SnPbP2 (P2/c)

SnPbP2 was modelled from SnP (P-3m1) by making a 2 + 2 superlattice of Sn and Pb (11-20) planes.

How was it computed?
PBE: plane-wave DFT (VASP), gave the structure
MACE-MPA-0: machine-learned potential, relaxed for itself

Computing times, on virtual CPUs of a shared server
Method | k-points | One run
PBE (VASP) | 4×4×4 | 4.3 min on 8 CPUs
MACE-MPA-0 | n/a | under 1 s on 1 CPU
One run is the wall time to compute the 16-atom cell from scratch, at fixed geometry with those k-points, plus any analysis of its bands, orbitals and charges, which differs between methods.

The density of states is a broadened average over interpolated bands, and can be 20% or more from the value at the Fermi level itself. The formation energy's elemental references include orthorhombic P.

Where are the atoms?
The crystal is monoclinic, P2/c (No. 13), with a = 7.242 Å, b = 8.530 Å, c = 7.295 Å, β = 90.4°. Its sites are P 4g (0.150, 0.133, 0.260), 4g (0.151, 0.615, 0.246); Pb 4g (0.321, 0.131, 0.922); Sn 4g (0.318, 0.378, 0.417).

What is known of its stability?
At 0 K, MACE-MPA-0 finds no imaginary vibration at the zone centre. In PBE it is unstable against its elements.

What does the calculation predict?
Property | PBE | MACE-MPA-0
Formation energy (eV/atom) | 0.024 | 0.037
Volume per atom (Å³) | 28.17 | 26.82
Bulk modulus (GPa) | n/a | 38
Density of states within 0.4 eV of E_F (states/eV per atom) | 0.16 | n/a

It has no band gap in PBE.